W2MoAlCo7 (Cm)

W2MoAlCo7 was built from W2MoAl8 (C2/m) by replacing 87.5% of the Al by Co in an ordered pattern.

Method
We optimised the atoms and lattice with plane-wave r2SCAN, keeping the symmetry. For comparison we relaxed it with PBEsol and the machine-learned potential SevenNet-l3i5.

Computing times, on virtual CPUs of a shared AMD EPYC server
Method | k-points | One run
r2SCAN | 9×9×3 | 3.5 min on 2 CPUs
PBEsol | 9×9×3 | 3.5 min on 1 CPU
r2SCAN+rVV10 | 9×9×3 | 1.9 min on 2 CPUs
SevenNet-l3i5 | n/a | under 1 s on 1 CPU
One run is the wall time to compute the 11-atom cell from scratch, at fixed geometry with those k-points, plus any analysis of its bands, orbitals and charges, which differs between methods.

r2SCAN tends to overstate a metal's moments. The spins were started parallel, and another order may lie lower.

Structure
data_W2MoAlCo7
_symmetry_space_group_name_H-M 'Cm'
_symmetry_Int_Tables_number 8
_cell_length_a 8.213
_cell_length_b 3.553
_cell_length_c 9.548
_cell_angle_alpha 90
_cell_angle_beta 105.06
_cell_angle_gamma 90
loop_
_atom_site_label
_atom_site_fract_x
_atom_site_fract_y
_atom_site_fract_z
Co1 0.8301 0 0.7253
Co2 0.1786 0 0.2732
Co3 0.7237 0 0.0936
Al1 0.2676 0 0.909
Co4 0.6412 0 0.4544
Co5 0.3585 0 0.5384
Co6 0.544 0 0.8167
Co7 0.4555 0 0.1884
Mo1 0.0028 0 0.0135
W1 0.9004 0 0.3586
W2 0.0977 0 0.6289

Properties
Formation energy (eV/atom): PBEsol gives −0.042, SevenNet-l3i5 gives −0.120
Spin moment per atom (μB): PBEsol gives 0.09
Volume per atom (Å³): PBEsol gives 11.75, SevenNet-l3i5 gives 12.30
Bulk modulus (GPa): SevenNet-l3i5 gives 242

The hybrid HSE06 in a DFT program has no result, as its electronic state failed the program's own checks. The force field EAM has no result, as it relaxes the crystal to another structure.

Stability
At 0 K, SevenNet-l3i5 finds no imaginary vibration in a supercell of 44 atoms. In r2SCAN it is unstable against its elements.